Crystal record: AuCu4InSn2 (Pmm2)

AuCu4InSn2 was built from AuCu4Sn3 (Pmm2; itself made from SnCu by substitution) by replacing 33.3% of the Sn by In in an ordered pattern.

How was it computed?
r2SCAN: meta-GGA DFT (our DFT code), gave the structure
HSE06: hybrid DFT (our DFT code), relaxed for itself
PET-OMAD-S: machine-learned potential, relaxed for itself

Computing times, on virtual CPUs of a shared AMD EPYC server
Method | k-points | One run
r2SCAN (our DFT code) | 10×8×6 | 3.1 min on 1 CPU
r2SCAN+SOC (our DFT code) | 10×8×6 | 2.7 min on 4 CPUs
MS-B86bl (VASP) | 10×8×6 | not given
HSE06 (our DFT code) | 8×7×5 | 65 s on 8 CPUs
PET-OMAD-S | n/a | under 1 s on 1 CPU
One run is the wall time to compute the 8-atom cell from scratch, at fixed geometry with those k-points, plus any analysis of its bands, orbitals and charges, which differs between methods.

A machine-learned potential finds that this structure, once disturbed, distorts and gains at least 13 meV per atom. HSE06 tends to make a metal's bands too wide and its moments too large, so a GGA is often nearer to measurement. The density of states is a broadened average over interpolated bands, and can be 20% or more from the value at the Fermi level itself.

Where are the atoms?
The crystal is orthorhombic (Pmm2). Its primitive cell in extended XYZ format, in Å:
8
Lattice="4.167 0 0 0 4.9926 0 0 0 6.9439" pbc="T T T"
Cu 0 3.739 0.04
Cu 0 1.253 0.04
Cu 2.083 3.741 3.427
Cu 2.083 1.252 3.427
In 0 2.496 4.592
Sn 2.083 0 5.855
Sn 0 0 2.366
Au 2.083 2.496 1.085

What is known of its stability?
At 0 K, r2SCAN finds no imaginary vibration at the zone centre, though PBEsol in our DFT code finds it unstable against strain. In r2SCAN it is unstable against its elements.

What does the calculation predict?
Property | r2SCAN | HSE06 | PET-OMAD-S
Formation energy (eV/atom) | 0.062 | 0.055 | 0.030
Volume per atom (Å³) | 18.06 | 18.41 | 17.68
Density of states within 0.4 eV of E_F (states/eV per atom) | 0.40 | 0.30 | n/a

It has no band gap in r2SCAN. It has none in HSE06 either. The hybrid HISS+SOC in our DFT code has no result, as its relaxation didn't settle in 14 steps.